Computed properties of SrCaSc2N2O2 (Pm)

SrCaSc2N2O2 was derived from SrScPO (Pmc21) by replacing 50% of the Sr by Ca in an ordered pattern, then replacing P by N.

How was it computed?
Our DFT code relaxed the cell in r2SCAN, with our DFT code's soft PAW datasets, plane waves to 500 eV, Gaussian smearing of 0.1 eV. A copy was also relaxed with the hybrid HSE06 (our DFT code) and PBEsol (GPAW).

Computing times, on virtual CPUs of a shared Intel Xeon server
Method | k-points | One run
r2SCAN (our DFT code) | 8×6×6 | 4.1 min on 1 CPU
PBEsol (GPAW) | 8×6×6 | not given
HSE06 (our DFT code) | 8×6×6 | 2.6 min on 4 CPUs
One run is the wall time to compute the 8-atom cell from scratch, at fixed geometry with those k-points, plus any analysis of its bands, orbitals and charges, which differs between methods.

The cell's proportions changed by 24% as it relaxed.

Where are the atoms?
Monoclinic, Pm (No. 6), with a = 5.436 Å, b = 3.636 Å, c = 6.724 Å, β = 90.2°
O 1b (0.929, 1/2, 0.635), 1b (0.424, 1/2, 0.378)
N 1a (0.476, 0, 0.796), 1a (0.001, 0, 0.194)
Sc 1b (0.551, 1/2, 0.660), 1b (0.054, 1/2, 0.344)
Ca 1a (0.034, 0, 0.829)
Sr 1a (0.527, 0, 0.164)

Sr has 3 N at 2.49 to 2.87 and 2 O at 2.39 Å; Ca has 2 N at 2.42 to 2.46 and 2 O at 2.31 Å; Sc has 2 N at 2.07 to 2.10 and 2 O at 2.02 to 2.07 Å.

What is known of its stability?
At 0 K, the machine-learned potential MACE-MPA-0 finds almost no stiffness against one strain.

What does the calculation predict?
Property | r2SCAN | HSE06 | PBEsol
Band gap (eV) | 2.43 | 3.08 | 1.99
Formation energy (eV/atom) | −2.371 | −2.224 | −2.204
Volume per atom (Å³) | 16.62 | 16.59 | 16.33
Harmonic-mean electron mass (m_e) | n/a | 0.475 | n/a

In r2SCAN the gap is nearly direct; the valence edge is mainly N p.